Cubic ScHg2SbO6 from first principles

ScHg2SbO6 was built from ScCd2SbO6 (Fm-3m; itself made from ScPb2TaO6 by substitution) by replacing Cd by Hg.

How was it computed?
We optimised the atoms and lattice with plane-wave PBE in VASP, keeping the symmetry. We then ran r2SCAN (our DFT code) on the result. For comparison we relaxed it with the machine-learned potential MACE-MPA-0 and PBEsol (our DFT code).

Computing times, on virtual CPUs of a shared Intel Xeon (Granite Rapids) server
Method | k-points | One run
PBE (VASP) | 7×7×7 | not given
PBEsol (our DFT code) | 7×7×7 | 7.6 s on 1 CPU
r2SCAN (our DFT code) | 7×7×7 | 20 s on 1 CPU
MACE-MPA-0 | n/a | 1.3 s on 1 CPU
One run is the wall time to compute the 10-atom cell from scratch, at fixed geometry with those k-points, plus any analysis of its bands, orbitals and charges, which differs between methods.

A machine-learned potential finds that this structure, once disturbed, distorts and gains at least 215 meV per atom. The density of states is a broadened average over interpolated bands, and can be 20% or more from the value at the Fermi level itself. The orbitals' densities at the program's own Fermi level add up to more than the PBE density of states. Two such values in three are over 10% too low, and some by half.

Where are the atoms?
The crystal is cubic (Fm-3m). Its primitive cell in extended XYZ format, in Å:
10
Lattice="0 4.0509 4.0509 4.0509 0 4.0509 4.0509 4.0509 0" pbc="T T T"
O 4.051 4.051 2.071
O 4.051 4.051 6.03
O 4.051 6.03 4.051
O 4.051 2.071 4.051
O 6.03 4.051 4.051
O 2.071 4.051 4.051
Sc 0 0 0
Hg 2.025 2.025 2.025
Hg 6.076 6.076 6.076
Sb 4.051 4.051 4.051

What is known of its stability?
At 0 K, MACE-MPA-0 finds it unstable, with imaginary vibration at the zone centre (down to 255i cm⁻¹).

What does the calculation predict?
Property | PBE | MACE-MPA-0 | r2SCAN | PBEsol
Formation energy (eV/atom) | −1.271 | n/a | n/a | −1.322
Volume per atom (Å³) | 13.30 | 13.29 | n/a | 12.74
Density of states at E_F (states/eV per atom) | 0.22 | n/a | 0.15 | 0.20

It has no band gap in PBE, and the states at the Fermi level are mainly O p.